Relaxed structures: U2N2Se

In U2N2Se, every Se atom was replaced by S or Te. Each began in the structure of U2N2Se, and the atoms and the lattice relaxed within its symmetry.

U2N2Se (P-3m1), spin-polarized, relaxed in PBEsol (our DFT code):
{"group": "P-3m1", "cell": {"a": 3.788, "c": 6.696}, "sites": [["N", "2d", "1/3", "2/3", 0.6257], ["Se", "1a", 0, 0, 0], ["U", "2d", "1/3", "2/3", 0.2923]]}

U2N2Se (P-3m1), spin-polarized, relaxed in AM05 (VASP):
{"group": "P-3m1", "cell": {"a": 3.772, "c": 6.644}, "sites": [["N", "2d", "1/3", "2/3", 0.6241], ["Se", "1a", 0, 0, 0], ["U", "2d", "1/3", "2/3", 0.2915]]}

U2N2Se (P-3m1), spin-polarized, relaxed in r2SCAN (our DFT code):
{"group": "P-3m1", "cell": {"a": 3.849, "c": 7.009}, "sites": [["N", "2d", "1/3", "2/3", 0.6264], ["Se", "1a", 0, 0, 0], ["U", "2d", "1/3", "2/3", 0.2978]]}

U2N2Se (P-3m1), spin-polarized, relaxed in r2SCAN-L (VASP):
{"group": "P-3m1", "cell": {"a": 3.86, "c": 7.001}, "sites": [["N", "2d", "1/3", "2/3", 0.6284], ["Se", "1a", 0, 0, 0], ["U", "2d", "1/3", "2/3", 0.2978]]}

U2N2S (P-3m1), spin-polarized, relaxed in r2SCAN (our DFT code) (doubtful):
{"group": "P-3m1", "cell": {"a": 3.824, "c": 6.724}, "sites": [["N", "2d", "1/3", "2/3", 0.6306], ["S", "1a", 0, 0, 0], ["U", "2d", "1/3", "2/3", 0.2876]]}

U2N2S (P-3m1), spin-polarized, relaxed in r2SCAN-L (VASP) (doubtful):
{"group": "P-3m1", "cell": {"a": 3.83, "c": 6.723}, "sites": [["N", "2d", "1/3", "2/3", 0.6329], ["S", "1a", 0, 0, 0], ["U", "2d", "1/3", "2/3", 0.2873]]}

U2N2Te (P-3m1), spin-polarized, relaxed in AM05 (VASP):
{"group": "P-3m1", "cell": {"a": 3.823, "c": 7.18}, "sites": [["N", "2d", "1/3", "2/3", 0.6196], ["Te", "1a", 0, 0, 0], ["U", "2d", "1/3", "2/3", 0.3096]]}

U2N2Te (P-3m1), spin-polarized, relaxed in r2SCAN (our DFT code):
{"group": "P-3m1", "cell": {"a": 3.891, "c": 7.46}, "sites": [["N", "2d", "1/3", "2/3", 0.6197], ["Te", "1a", 0, 0, 0], ["U", "2d", "1/3", "2/3", 0.3123]]}
